Relaxed structures: GeSiO4

Films of GeSiO4 with (001) faces were cut to different thicknesses. Each has the bulk's composition, and bare surfaces. Indices refer to the conventional cell of the ordered crystal (P21/c). On the tetragonal axes of the simpler crystal in which Si and Ge aren't told apart, (001) is of the type {101}. The in-plane lattice was held at the bulk's, and all atoms relaxed.

The (001) surface of GeSiO4 (P21/c), 4.7 Å film, relaxed in PBE (VASP):
12
Lattice="5.1687 0 0 0 4.368 0 0 0 16.9249" pbc="T T F"
O 3.673 0.892 6.518
O 0.938 1.379 6.547
Ge 2.184 0.328 7.32
Si 4.754 1.889 7.408
O 3.305 2.988 7.824
O 0.636 3.443 7.918
O 4.691 1.259 9.007
O 2.022 0.804 9.1
Si 0.573 4.073 9.517
Ge 3.143 2.512 9.605
O 1.654 3.076 10.407
O 4.389 3.563 10.377
